Relaxed structures: Nb2W

In Nb2W, every Nb atom was replaced by Hf or Ta. Each began in the structure of Nb2W, and the atoms and the lattice relaxed within its symmetry.

Hf2W (Fmmm), held on the lattice of Nb2W, relaxed in PBEsol (VASP):
{"group": "Fmmm", "cell": {"a": 3.211, "b": 4.56, "c": 13.739}, "sites": [["Hf", "8i", 0, 0, 0.3406], ["W", "4a", 0, 0, 0]]}
